Relaxed structures: NaVS2

Biaxial strain was applied to NaVS2 in the (001) plane. Positive strain is tensile. The atoms and the rest of the lattice relaxed, so that the only stress is the imposed one.

NaVS2 (C2/m), spin-polarized, unstable to distortion according to a learned potential, relaxed in PBEsol (VASP):
{"group": "C2/m", "cell": {"a": 5.98, "b": 3.429, "c": 6.934, "beta": 106.7}, "sites": [["Na", "2d", 0, 0.5, 0.5], ["S", "4i", 0.2343, 0.5, 0.2059], ["V", "2a", 0, 0, 0]]}

NaVS2 (C2/m), +1.5% biaxial strain in the (001) plane, spin-polarized, relaxed in PBEsol (VASP):
{"group": "C2/m", "cell": {"a": 6.067, "b": 3.48, "c": 6.873, "beta": 107.14}, "sites": [["Na", "2d", 0, 0.5, 0.5], ["S", "4i", 0.234, 0.5, 0.2052], ["V", "2a", 0, 0, 0]]}

NaVS2 (C2/m), +3% biaxial strain in the (001) plane, spin-polarized, relaxed in PBEsol (VASP):
{"group": "C2/m", "cell": {"a": 6.157, "b": 3.531, "c": 6.812, "beta": 107.61}, "sites": [["Na", "2d", 0, 0.5, 0.5], ["S", "4i", 0.2335, 0.5, 0.2044], ["V", "2a", 0, 0, 0]]}

NaVS2 (C2/m), +4.5% biaxial strain in the (001) plane, spin-polarized, relaxed in PBEsol (VASP):
{"group": "C2/m", "cell": {"a": 6.246, "b": 3.583, "c": 6.752, "beta": 108.13}, "sites": [["Na", "2d", 0, 0.5, 0.5], ["S", "4i", 0.2328, 0.5, 0.2033], ["V", "2a", 0, 0, 0]]}

NaVS2 (C2/m), +4.5% biaxial strain in the (001) plane, other dimensions held, spin-polarized, relaxed in PBEsol (VASP):
{"group": "C2/m", "cell": {"a": 6.246, "b": 3.583, "c": 6.962, "beta": 107.41}, "sites": [["Na", "2d", 0, 0.5, 0.5], ["S", "4i", 0.2312, 0.5, 0.1993], ["V", "2a", 0, 0, 0]]}
